Relaxed structures: Ti3Zr2C2N3

The amount of Hf in Ti3Zr2C2N3 was varied, by putting it in place of one Zr atom in cells of 30 and 20 atoms. In each cell the atoms and the lattice relaxed.

Hf substituting for Zr in Ti3Zr2C2N3 (C2/m), 16.7% Hf, relaxed in r2SCAN (VASP):
30
Lattice="-5.208 -4.7083 0.0145 -5.208 4.7083 0.0145 3.8063 0 -6.6662" pbc="T T T"
N -6.604 0 -6.616
Ti -2.884 -3.14 -5.973
Ti -2.884 0 -5.971
Ti -2.884 3.14 -5.973
C 1.023 0 -5.353
C -4.195 -1.558 -5.331
C -4.195 1.558 -5.331
Zr -0.463 -1.569 -4.7
Hf -5.672 0 -4.691
Zr -0.463 1.569 -4.7
N -1.944 -3.162 -4.01
N -1.963 0 -3.996
N -1.944 3.162 -4.01
Ti -3.306 -1.563 -3.317
Ti 1.904 0 -3.336
Ti -3.306 1.563 -3.317
N -4.658 0 -2.663
N -4.644 -3.14 -2.637
N -4.644 3.14 -2.637
Zr -6.146 -1.569 -1.936
Zr -0.938 0 -1.946
Zr -6.146 1.569 -1.936
C -2.426 -1.57 -1.299
C -7.635 0 -1.284
C -2.426 1.57 -1.299
Ti -3.728 -3.138 -0.666
Ti -3.728 0 -0.661
Ti -3.728 3.138 -0.666
N -5.21 -1.568 0.015
N -5.21 1.568 0.015

Hf substituting for Zr in Ti3Zr2C2N3 (C2/m), 16.7% Hf, relaxed in PBEsol (VASP):
30
Lattice="-5.1629 -4.6722 0.0114 -5.1629 4.6722 0.0114 3.7695 0 -6.6156" pbc="T T T"
N -6.552 0 -6.575
Ti -2.849 -3.115 -5.936
Ti -2.849 0 -5.934
Ti -2.849 3.115 -5.936
C -4.155 -1.548 -5.299
C 1.017 0 -5.317
C -4.155 1.548 -5.299
Zr -0.462 -1.557 -4.658
Hf -5.625 0 -4.651
Zr -0.462 1.557 -4.658
N -1.939 -3.134 -3.981
N -1.954 0 -3.97
N -1.939 3.134 -3.981
Ti -3.278 -1.554 -3.296
Ti 1.885 0 -3.309
Ti -3.278 1.554 -3.296
N -4.6 -3.115 -2.619
N -4.612 0 -2.642
N -4.6 3.115 -2.619
Zr -6.094 -1.557 -1.934
Zr -0.93 0 -1.941
Zr -6.094 1.557 -1.934
C -2.412 -1.558 -1.288
C -7.575 0 -1.276
C -2.412 1.558 -1.288
Ti -3.71 -3.114 -0.658
Ti -3.71 0 -0.656
Ti -3.71 3.114 -0.658
N -5.165 -1.556 0.012
N -5.165 1.556 0.012

Hf substituting for Zr in Ti3Zr2C2N3 (C2/m), 25% Hf, relaxed in r2SCAN (VASP):
20
Lattice="-5.205 -1.5702 0.0147 -0.0013 -6.2766 -0.0024 1.4001 1.5719 6.6468" pbc="T T T"
N -0.005 -6.276 -0.001
N 0.003 -3.138 0.02
Ti -1.483 -4.708 0.677
Ti -1.482 -1.57 0.68
C -2.792 -6.266 1.319
C -2.795 -3.15 1.318
Hf -4.269 -4.708 1.96
Zr -4.267 -1.569 1.964
N -0.543 -4.684 2.639
N -0.544 -1.591 2.641
Ti -1.909 -6.276 3.328
Ti -1.901 -3.137 3.33
N -3.255 -4.708 3.986
N -3.24 -1.568 4.011
Zr 0.461 -4.705 4.695
Zr 0.464 -1.567 4.7
C -1.026 -3.136 5.347
C -1.025 0.002 5.349
Ti -2.325 -4.708 5.983
Ti -2.325 -1.565 5.98

Hf substituting for Zr in Ti3Zr2C2N3 (C2/m), 25% Hf, relaxed in PBEsol (VASP):
20
Lattice="-5.1601 -1.558 0.0116 -0.0009 -6.2292 -0.0025 1.3918 1.5602 6.5999" pbc="T T T"
N -0.004 -6.229 -0.001
N 0.003 -3.115 0.017
Ti -1.456 -4.672 0.666
Ti -1.457 -1.557 0.67
C -2.76 -6.221 1.304
C -2.762 -3.124 1.303
Hf -4.23 -4.672 1.951
Zr -4.229 -1.557 1.956
N -0.544 -4.651 2.619
N -0.545 -1.575 2.621
Ti -1.883 -3.113 3.305
Ti -1.887 0.001 3.305
N -3.217 -4.672 3.959
N -3.204 -1.556 3.982
Zr 0.46 -4.67 4.654
Zr 0.463 -1.555 4.658
C -1.02 -3.112 5.311
C -1.019 0.002 5.313
Ti -2.316 -4.672 5.942
Ti -2.316 -1.553 5.941
